Relaxed structures: TaNb2Ru9

Films of TaNb2Ru9 with (0001) faces were cut to different thicknesses. Each has the bulk's composition, and bare surfaces. Indices refer to the conventional cell of the ordered crystal (P-3m1). On the cubic axes of the simpler crystal in which Nb and Ta aren't told apart, (0001) is of the type {111}. The in-plane lattice was held at the bulk's, and all atoms relaxed.

The (0001) surface of TaNb2Ru9 (P-3m1), 6.7 Å film, relaxed in PBEsol (Quantum ESPRESSO):
12
Lattice="5.4441 0 0 -2.7221 4.7147 0 0 0 17.4523" pbc="T T F"
Ru 0 1.59 6.572
Nb 2.722 1.572 6.619
Ru -1.345 3.92 6.572
Ru 1.345 3.92 6.572
Ta 0 0 8.726
Ru 2.722 0 8.726
Ru -1.361 2.357 8.726
Ru 1.361 2.357 8.726
Nb 0 3.143 10.833
Ru 1.377 0.795 10.88
Ru 4.067 0.795 10.88
Ru 2.722 3.125 10.88

The (0001) surface of TaNb2Ru9 (P-3m1), 13.3 Å film, relaxed in PBEsol (Quantum ESPRESSO):
24
Lattice="5.4441 0 0 -2.7221 4.7147 0 0 0 24.1261" pbc="T T F"
Ru 0 1.58 6.568
Nb 2.722 1.572 6.63
Ru -1.353 3.925 6.568
Ru 1.353 3.925 6.568
Ta 0 0 8.702
Ru 2.722 0.008 8.699
Ru 1.368 2.353 8.699
Ru 4.076 2.353 8.699
Ru 1.361 0.786 10.936
Ru 4.083 0.786 10.936
Ru 2.722 3.144 10.936
Nb 0 3.143 11.018
Nb 2.722 1.572 13.108
Ru 0 1.571 13.19
Ru -1.361 3.929 13.19
Ru 1.361 3.929 13.19
Ta 0 0 15.424
Ru -1.354 2.361 15.427
Ru 1.354 2.361 15.427
Ru 0 4.707 15.427
Nb 0 3.143 17.496
Ru 1.369 0.79 17.558
Ru 4.076 0.79 17.558
Ru 2.722 3.134 17.558

The (0001) surface of TaNb2Ru9 (P-3m1), 20.0 Å film, relaxed in PBEsol (Quantum ESPRESSO):
36
Lattice="5.4441 0 0 -2.7221 4.7147 0 0 0 30.7998" pbc="T T F"
Ru 0 1.58 6.572
Nb 2.722 1.572 6.622
Ru -1.354 3.925 6.572
Ru 1.354 3.925 6.572
Ta 0 0 8.711
Ru 2.722 0.009 8.693
Ru 1.369 2.353 8.693
Ru 4.075 2.353 8.693
Ru 1.363 0.787 10.946
Ru 4.082 0.787 10.946
Ru 2.722 3.141 10.946
Nb 0 3.143 10.99
Nb 2.722 1.572 13.146
Ru 0 1.572 13.18
Ru -1.36 3.929 13.18
Ru 1.36 3.929 13.18
Ta 0 0 15.4
Ru 2.722 0 15.4
Ru -1.361 2.357 15.4
Ru 1.361 2.357 15.4
Ru 1.362 0.786 17.62
Ru 4.082 0.786 17.62
Ru 2.722 3.142 17.62
Nb 0 3.143 17.654
Nb 2.722 1.572 19.81
Ru 0 1.573 19.854
Ru -1.36 3.928 19.854
Ru 1.36 3.928 19.854
Ta 0 0 22.088
Ru -1.353 2.362 22.106
Ru 1.353 2.362 22.106
Ru 0 4.705 22.106
Ru 1.368 0.79 24.228
Ru 4.076 0.79 24.228
Nb 0 3.143 24.177
Ru 2.722 3.135 24.228
